Crystal record: Ba6Mg5Ag (Cmmm)

The starting structure is a calculated one from the Alexandria database (agm006137974).

Method
Structure relaxed by r2SCAN in our DFT code. Also run on that structure: the hybrid HSE06 (our DFT code). Relaxed separately: PBEsol (our DFT code) and the machine-learned potential PET-OMAD-S.

Computing times, on virtual CPUs of a shared Intel Xeon server
Method | k-points | One run
r2SCAN (our DFT code) | 5×5×4 | 3.7 min on 2 CPUs
r2SCAN (VASP) | 5×5×4 | not given
PBEsol (our DFT code) | 5×5×4 | 3 min on 1 CPU
r2SCAN+SOC (our DFT code) | 5×5×4 | 2 min on 4 CPUs
HSE06 (our DFT code) | 5×5×4 | 2.1 min on 8 CPUs
HISS (our DFT code) | 5×5×4 | 2.1 min on 8 CPUs
PET-OMAD-S | n/a | under 1 s on 1 CPU
One run is the wall time to compute the 12-atom cell from scratch, at fixed geometry with those k-points, plus any analysis of its bands, orbitals and charges, which differs between methods.

HSE06 tends to make a metal's bands too wide and its moments too large, so a GGA is often nearer to measurement. The density of states is a broadened average over interpolated bands, and can be 20% or more from the value at the Fermi level itself.

Structure
Orthorhombic, Cmmm (No. 65), with a = 6.122 Å, b = 18.471 Å, c = 8.594 Å
Mg 2b (0, 1/2, 0), 4i (0, 0.1691, 0), 4j (0, 0.1795, 1/2)
Ag 2c (0, 1/2, 1/2)
Ba 4k (0, 0, 0.261), 8n (0, 0.3408, 0.255)

Stability
At 0 K, PBEsol finds no imaginary vibration at the zone centre, though PET-OMAD-S finds almost no stiffness against one strain.

Properties
Property | Method and value
Formation energy (eV/atom) | r2SCAN gives −0.071, PBEsol gives −0.080, PET-OMAD-S gives −0.051
Volume per atom (Å³) | r2SCAN gives 40.50, PBEsol gives 37.85, PET-OMAD-S gives 37.90
Bulk modulus (GPa) | PBEsol gives 19
Density of states within 0.4 eV of E_F (states/eV per atom) | r2SCAN gives 0.92, HSE06 gives 0.81, PBEsol gives 0.96
Shear modulus (GPa) | PBEsol gives 10
Debye temperature from elasticity (K) | PBEsol gives 157
Highest phonon at Γ (cm⁻¹) | PBEsol gives 164, PET-OMAD-S gives 165

It has no band gap in r2SCAN, and the states at the Fermi level are mainly Ba d and Mg p. It has none in HSE06 or HISS either.